Monoclinic Rb4VSbO5 from first principles

The starting structure is that of Cs4Sb2O5 (Cm), with the Sb on one of its sites replaced by V, and Cs replaced by Rb.

VASP relaxed the atoms and the lattice in PBE+U, with PBE PAW potentials (O, V_pv, Rb_sv, Sb), a 520 eV cutoff, Gaussian smearing of 0.05 eV, U = 3.25 eV on V d and 4×4×3 k-points along the computed cell's own vectors. r2SCAN was run once at that geometry, with no U, from the same starting spins. The spins are collinear and spin–orbit coupling is left out, so no moment has an orbital part. An atom's moment is the part within a sphere round it, so the atoms' moments needn't add up to the cell's.

Computing times, on virtual CPUs of a shared server
Method | k-points | Work | Runs | Total CPU time
PBE+U (VASP) | 4×4×3 | 1 cell of 11 atoms, relaxed | 12 | 5.1 h
r2SCAN (VASP) | 4×4×3 | 1 cell of 11 atoms, fixed geometry | 1 | 24 min
A total includes any relaxation, mostly from another method's geometry, and further runs for band edges, spin states, other properties or references, whose cells and meshes can differ.

The atoms moved far, or the cell changed much in shape, as it relaxed. So its bonds may not be those of the starting structure. The PBE+U formation energy is against the pure elements, each relaxed by the same method but with no U on V. It includes the fitted corrections of Wang et al. (2021) that the Materials Project uses: −0.687 eV for each O and −1.700 eV for each V. In a test on known compounds, such values lay typically 0.05 eV per atom from measured enthalpies, and over 0.18 in one case of ten. It doesn't show whether the crystal is stable against other compounds.

Property | Method and value
Net spin moment of the 11-atom cell | PBE+U gives 0.00 μB, r2SCAN gives 0.00 μB
Formation energy | PBE+U gives −1.861 eV/atom
Volume | PBE+U gives 25.53 Å³ per atom

In PBE+U the state given has no atom with a moment of 0.1 μB or more, and a gap at the computed k-points. Its spins started with sizes of 3 μB on V. The crystal was first relaxed from a start with parallel spins, and two other patterns of signs were then tried at that geometry. Both ended with much the same moments as the first. An order that wasn't tried may lie lower. The relaxation kept the symmetry of the atoms and their starting spins. Any distortions of under 0.02 Å were then averaged out.

The crystal is monoclinic, Cm (No. 8), with a = 10.470 Å, b = 6.731 Å, c = 8.078 Å, β = 99.4°. These and the sites are of the conventional cell, and the computed one has 11 atoms.

Element | Site | Position | Spin moment in PBE+U (μB) | Spin moment in r2SCAN (μB)
O | 4b | 0.1015, 0.2754, 0.7943 | 0.00 | 0.00
O | 4b | 0.3863, 0.2204, 0.1828 | 0.00 | 0.00
O | 2a | 0.4376, 0, 0.5256 | 0.00 | 0.00
V | 2a | 0.3905, 0, 0.2964 | 0.00 | 0.00
Rb | 2a | 0.0359, 0, 0.0295 | 0.00 | 0.00
Rb | 2a | 0.9795, 0, 0.5151 | 0.00 | 0.00
Rb | 2a | 0.6826, 0, 0.1187 | 0.00 | 0.00
Rb | 2a | 0.3298, 0, 0.8371 | 0.00 | 0.00
Sb | 2a | 0.6254, 0, 0.6520 | 0.00 | 0.00